Relaxed structures: Hg5Se4Te

A uniaxial stress strained Hg5Se4Te along [001]. Positive strain is tensile. The atoms and the rest of the lattice relaxed, so that the only stress is the imposed one.

Hg5Se4Te (I-4m2), -2% uniaxial strain along [001], relaxed in PBEsol:
{"group": "I-4m2", "cell": {"a": 4.45, "c": 30.128}, "sites": [["Hg", "2a", 0, 0, 0], ["Hg", "4e", 0, 0, 0.1944], ["Hg", "4e", 0, 0, 0.4032], ["Se", "4f", 0, 0.5, 0.1454], ["Se", "4f", 0, 0.5, 0.5484], ["Te", "2d", 0, 0.5, 0.75]]}

Hg5Se4Te (I-4m2), -1% uniaxial strain along [001], relaxed in PBEsol:
{"group": "I-4m2", "cell": {"a": 4.432, "c": 30.436}, "sites": [["Hg", "2a", 0, 0, 0], ["Hg", "4e", 0, 0, 0.1944], ["Hg", "4e", 0, 0, 0.4031], ["Se", "4f", 0, 0.5, 0.1455], ["Se", "4f", 0, 0.5, 0.5485], ["Te", "2d", 0, 0.5, 0.75]]}

Hg5Se4Te (I-4m2), +1% uniaxial strain along [001], relaxed in PBEsol:
{"group": "I-4m2", "cell": {"a": 4.395, "c": 31.051}, "sites": [["Hg", "2a", 0, 0, 0], ["Hg", "4e", 0, 0, 0.1946], ["Hg", "4e", 0, 0, 0.403], ["Se", "4f", 0, 0.5, 0.1457], ["Se", "4f", 0, 0.5, 0.5485], ["Te", "2d", 0, 0.5, 0.75]]}

Hg5Se4Te (I-4m2), +2% uniaxial strain along [001], relaxed in PBEsol:
{"group": "I-4m2", "cell": {"a": 4.377, "c": 31.358}, "sites": [["Hg", "2a", 0, 0, 0], ["Hg", "4e", 0, 0, 0.1946], ["Hg", "4e", 0, 0, 0.4029], ["Se", "4f", 0, 0.5, 0.1458], ["Se", "4f", 0, 0.5, 0.5486], ["Te", "2d", 0, 0.5, 0.75]]}

Hg5Se4Te (I-4m2), +2% uniaxial strain along [001], other dimensions held, relaxed in PBEsol:
{"group": "I-4m2", "cell": {"a": 4.413, "c": 31.358}, "sites": [["Hg", "2a", 0, 0, 0], ["Hg", "4e", 0, 0, 0.1947], ["Hg", "4e", 0, 0, 0.403], ["Se", "4f", 0, 0.5, 0.1457], ["Se", "4f", 0, 0.5, 0.5485], ["Te", "2d", 0, 0.5, 0.75]]}
